Relaxed structures: AuTlTe2

Biaxial strain was applied to AuTlTe2 in the (001) plane. Positive strain is tensile. The atoms and the rest of the lattice relaxed, so that the only stress is the imposed one.

AuTlTe2 (I-4m2), relaxed in PBEsol (VASP):
{"group": "I-4m2", "cell": {"a": 3.753, "c": 16.227}, "sites": [["Au", "2d", 0, 0.5, 0.75], ["Te", "4e", 0, 0, 0.3677], ["Tl", "2a", 0, 0, 0]]}

AuTlTe2 (I-4m2), relaxed in PBEsol+D4 (our DFT code):
{"group": "I-4m2", "cell": {"a": 3.694, "c": 16.161}, "sites": [["Au", "2d", 0, 0.5, 0.75], ["Te", "4e", 0, 0, 0.3694], ["Tl", "2a", 0, 0, 0]]}

AuTlTe2 (I-4m2), relaxed in r2SCAN (our DFT code):
{"group": "I-4m2", "cell": {"a": 3.875, "c": 16.299}, "sites": [["Au", "2d", 0, 0.5, 0.75], ["Te", "4e", 0, 0, 0.3643], ["Tl", "2a", 0, 0, 0]]}

AuTlTe2 (I-4m2), -0.75% biaxial strain in the (001) plane, relaxed in PBEsol (VASP):
{"group": "I-4m2", "cell": {"a": 3.724, "c": 16.36}, "sites": [["Au", "2d", 0, 0.5, 0.75], ["Te", "4e", 0, 0, 0.3677], ["Tl", "2a", 0, 0, 0]]}

AuTlTe2 (I-4m2), -0.75% biaxial strain in the (001) plane, relaxed in r2SCAN (our DFT code):
{"group": "I-4m2", "cell": {"a": 3.846, "c": 16.424}, "sites": [["Au", "2d", 0, 0.5, 0.75], ["Te", "4e", 0, 0, 0.3644], ["Tl", "2a", 0, 0, 0]]}

AuTlTe2 (I-4m2), -1.5% biaxial strain in the (001) plane, relaxed in PBEsol (VASP):
{"group": "I-4m2", "cell": {"a": 3.696, "c": 16.501}, "sites": [["Au", "2d", 0, 0.5, 0.75], ["Te", "4e", 0, 0, 0.3677], ["Tl", "2a", 0, 0, 0]]}

AuTlTe2 (I-4m2), -1.5% biaxial strain in the (001) plane, relaxed in r2SCAN (our DFT code):
{"group": "I-4m2", "cell": {"a": 3.817, "c": 16.556}, "sites": [["Au", "2d", 0, 0.5, 0.75], ["Te", "4e", 0, 0, 0.3645], ["Tl", "2a", 0, 0, 0]]}

AuTlTe2 (I-4m2), -2.25% biaxial strain in the (001) plane, relaxed in PBEsol (VASP):
{"group": "I-4m2", "cell": {"a": 3.668, "c": 16.67}, "sites": [["Au", "2d", 0, 0.5, 0.75], ["Te", "4e", 0, 0, 0.3674], ["Tl", "2a", 0, 0, 0]]}

AuTlTe2 (I-4m2), -2.25% biaxial strain in the (001) plane, relaxed in PBEsol+D4 (our DFT code):
{"group": "I-4m2", "cell": {"a": 3.61, "c": 16.638}, "sites": [["Au", "2d", 0, 0.5, 0.75], ["Te", "4e", 0, 0, 0.3688], ["Tl", "2a", 0, 0, 0]]}

AuTlTe2 (I-4m2), -2.25% biaxial strain in the (001) plane, relaxed in r2SCAN (our DFT code):
{"group": "I-4m2", "cell": {"a": 3.788, "c": 16.7}, "sites": [["Au", "2d", 0, 0.5, 0.75], ["Te", "4e", 0, 0, 0.3645], ["Tl", "2a", 0, 0, 0]]}

AuTlTe2 (I-4m2), -2.25% biaxial strain in the (001) plane, other dimensions held, relaxed in PBEsol (VASP):
{"group": "I-4m2", "cell": {"a": 3.668, "c": 16.231}, "sites": [["Au", "2d", 0, 0.5, 0.75], ["Te", "4e", 0, 0, 0.3695], ["Tl", "2a", 0, 0, 0]]}

AuTlTe2 (I-4m2), -2.25% biaxial strain in the (001) plane, other dimensions held, relaxed in r2SCAN (our DFT code):
{"group": "I-4m2", "cell": {"a": 3.788, "c": 16.299}, "sites": [["Au", "2d", 0, 0.5, 0.75], ["Te", "4e", 0, 0, 0.3663], ["Tl", "2a", 0, 0, 0]]}
